Relaxed structures: Hf6PtAl2

In Hf6PtAl2, every Hf atom was replaced by Sc, Ti, Zr or Ta. Each began in the structure of Hf6PtAl2, and the atoms and the lattice relaxed within its symmetry.

Sc6PtAl2 (P-62m), unstable to distortion according to a learned potential, relaxed in PBEsol (VASP):
{"group": "P-62m", "cell": {"a": 7.995, "c": 3.393}, "sites": [["Al", "2d", "1/3", "2/3", 0.5], ["Pt", "1a", 0, 0, 0], ["Sc", "3f", 0, 0.613, 0], ["Sc", "3g", 0, 0.2615, 0.5]]}

Ti6PtAl2 (P-62m), relaxed in PBEsol (VASP):
{"group": "P-62m", "cell": {"a": 7.466, "c": 3.056}, "sites": [["Al", "2d", "1/3", "2/3", 0.5], ["Pt", "1a", 0, 0, 0], ["Ti", "3f", 0, 0.6054, 0], ["Ti", "3g", 0, 0.2755, 0.5]]}

Zr6PtAl2 (P-62m), unstable to distortion according to a learned potential, relaxed in PBEsol (VASP):
{"group": "P-62m", "cell": {"a": 7.94, "c": 3.359}, "sites": [["Al", "2d", "1/3", "2/3", 0.5], ["Pt", "1a", 0, 0, 0], ["Zr", "3f", 0, 0.5991, 0], ["Zr", "3g", 0, 0.2662, 0.5]]}

Ta6PtAl2 (P-62m), unstable to distortion according to a learned potential, relaxed in PBEsol (VASP):
{"group": "P-62m", "cell": {"a": 7.262, "c": 3.394}, "sites": [["Al", "2d", "1/3", "2/3", 0.5], ["Pt", "1a", 0, 0, 0], ["Ta", "3f", 0, 0.5927, 0], ["Ta", "3g", 0, 0.2688, 0.5]]}

Ti6PtAl2 (P-62m), held on the lattice of Hf6PtAl2, relaxed in r2SCAN (VASP):
{"group": "P-62m", "cell": {"a": 7.903, "c": 3.334}, "sites": [["Al", "2d", "1/3", "2/3", 0.5], ["Pt", "1a", 0, 0, 0], ["Ti", "3f", 0, 0.6023, 0], ["Ti", "3g", 0, 0.261, 0.5]]}

Ti6PtAl2 (P-62m), held on the lattice of Hf6PtAl2, relaxed in PBEsol (VASP):
{"group": "P-62m", "cell": {"a": 7.861, "c": 3.302}, "sites": [["Al", "2d", "1/3", "2/3", 0.5], ["Pt", "1a", 0, 0, 0], ["Ti", "3f", 0, 0.604, 0], ["Ti", "3g", 0, 0.2621, 0.5]]}
